Relaxed structures: Sc2InN3

In Sc2InN3, every In atom was replaced by Al or Ga. Each began in the structure of Sc2InN3, and the atoms and the lattice relaxed within its symmetry.

Sc2InN3 (C2/c), relaxed in HSE06 (our DFT code):
{"group": "C2/c", "cell": {"a": 5.553, "b": 9.631, "c": 5.577, "beta": 109.57}, "sites": [["In", "4e", 0, 0.0831, 0.25], ["N", "4d", 0.25, 0.25, 0.5], ["N", "8f", 0.2388, 0.4126, 0.0032], ["Sc", "4e", 0, 0.2502, 0.75], ["Sc", "4e", 0, 0.4157, 0.25]]}

Sc2InN3 (C2/c), relaxed in LDA (SIESTA):
{"group": "C2/c", "cell": {"a": 5.507, "b": 9.551, "c": 5.535, "beta": 109.63}, "sites": [["In", "4e", 0, 0.0828, 0.25], ["N", "4d", 0.25, 0.25, 0.5], ["N", "8f", 0.2358, 0.4115, 0.0035], ["Sc", "4e", 0, 0.2505, 0.75], ["Sc", "4e", 0, 0.4153, 0.25]]}

Sc2AlN3 (C2/c), relaxed in HSE06 (our DFT code):
{"group": "C2/c", "cell": {"a": 5.315, "b": 9.293, "c": 5.317, "beta": 108.75}, "sites": [["Al", "4e", 0, 0.0775, 0.75], ["N", "4c", 0.25, 0.25, 0], ["N", "8f", 0.2343, 0.0784, 0.5026], ["Sc", "4e", 0, 0.2498, 0.25], ["Sc", "4e", 0, 0.4151, 0.75]]}

Sc2AlN3 (C2/c), relaxed in r2SCAN (our DFT code):
{"group": "C2/c", "cell": {"a": 5.327, "b": 9.316, "c": 5.327, "beta": 108.72}, "sites": [["Al", "4e", 0, 0.0772, 0.75], ["N", "4c", 0.25, 0.25, 0], ["N", "8f", 0.2336, 0.0783, 0.5027], ["Sc", "4e", 0, 0.2502, 0.25], ["Sc", "4e", 0, 0.415, 0.75]]}

Sc2AlN3 (C2/c), relaxed in LDA (SIESTA):
{"group": "C2/c", "cell": {"a": 5.267, "b": 9.201, "c": 5.277, "beta": 108.89}, "sites": [["Al", "4e", 0, 0.0795, 0.75], ["N", "4c", 0.25, 0.25, 0], ["N", "8f", 0.2355, 0.0789, 0.502], ["Sc", "4e", 0, 0.2505, 0.25], ["Sc", "4e", 0, 0.4156, 0.75]]}

Sc2GaN3 (C2/c), relaxed in HSE06 (our DFT code):
{"group": "C2/c", "cell": {"a": 5.364, "b": 9.388, "c": 5.394, "beta": 108.82}, "sites": [["Ga", "4e", 0, 0.0794, 0.75], ["N", "4c", 0.25, 0.25, 0], ["N", "8f", 0.243, 0.0813, 0.5012], ["Sc", "4e", 0, 0.2491, 0.25], ["Sc", "4e", 0, 0.4151, 0.75]]}

Sc2GaN3 (C2/c), relaxed in PBEsol (our DFT code):
{"group": "C2/c", "cell": {"a": 5.349, "b": 9.365, "c": 5.387, "beta": 108.87}, "sites": [["Ga", "4e", 0, 0.0801, 0.75], ["N", "4c", 0.25, 0.25, 0], ["N", "8f", 0.2443, 0.0818, 0.5007], ["Sc", "4e", 0, 0.2497, 0.25], ["Sc", "4e", 0, 0.4151, 0.75]]}

Sc2GaN3 (C2/c), relaxed in r2SCAN (our DFT code):
{"group": "C2/c", "cell": {"a": 5.374, "b": 9.411, "c": 5.406, "beta": 108.8}, "sites": [["Ga", "4e", 0, 0.0793, 0.75], ["N", "4c", 0.25, 0.25, 0], ["N", "8f", 0.2427, 0.0813, 0.5012], ["Sc", "4e", 0, 0.2494, 0.25], ["Sc", "4e", 0, 0.415, 0.75]]}

Sc2GaN3 (C2/c), relaxed in LDA (SIESTA):
{"group": "C2/c", "cell": {"a": 5.319, "b": 9.305, "c": 5.358, "beta": 108.95}, "sites": [["Ga", "4e", 0, 0.0803, 0.75], ["N", "4c", 0.25, 0.25, 0], ["N", "8f", 0.2453, 0.0821, 0.5003], ["Sc", "4e", 0, 0.2498, 0.25], ["Sc", "4e", 0, 0.4151, 0.75]]}

Sc2GaN3 (C2/c), held on the lattice of Sc2InN3, relaxed in HSE06 (our DFT code):
{"group": "C2/c", "cell": {"a": 5.553, "b": 9.631, "c": 5.577, "beta": 109.57}, "sites": [["Ga", "4e", 0, 0.076, 0.25], ["N", "4d", 0.25, 0.25, 0.5], ["N", "8f", 0.2435, 0.0811, 0.9979], ["Sc", "4e", 0, 0.2482, 0.75], ["Sc", "4e", 0, 0.4137, 0.25]]}

Sc2GaN3 (C2/c), held on the lattice of Sc2InN3, relaxed in PBEsol (our DFT code):
{"group": "C2/c", "cell": {"a": 5.539, "b": 9.608, "c": 5.567, "beta": 109.61}, "sites": [["Ga", "4e", 0, 0.077, 0.25], ["N", "4d", 0.25, 0.25, 0.5], ["N", "8f", 0.2454, 0.0818, 0.9976], ["Sc", "4e", 0, 0.2491, 0.75], ["Sc", "4e", 0, 0.4138, 0.25]]}

Sc2GaN3 (C2/c), held on the lattice of Sc2InN3, relaxed in r2SCAN (our DFT code):
{"group": "C2/c", "cell": {"a": 5.568, "b": 9.658, "c": 5.592, "beta": 109.57}, "sites": [["Ga", "4e", 0, 0.0757, 0.25], ["N", "4d", 0.25, 0.25, 0.5], ["N", "8f", 0.2435, 0.0812, 0.9977], ["Sc", "4e", 0, 0.2486, 0.75], ["Sc", "4e", 0, 0.4134, 0.25]]}

Sc2GaN3 (C2/c), held on the lattice of Sc2InN3, relaxed in LDA (SIESTA):
{"group": "C2/c", "cell": {"a": 5.507, "b": 9.551, "c": 5.535, "beta": 109.63}, "sites": [["Ga", "4e", 0, 0.0777, 0.25], ["N", "4d", 0.25, 0.25, 0.5], ["N", "8f", 0.2465, 0.0822, 0.9977], ["Sc", "4e", 0, 0.2493, 0.75], ["Sc", "4e", 0, 0.4139, 0.25]]}
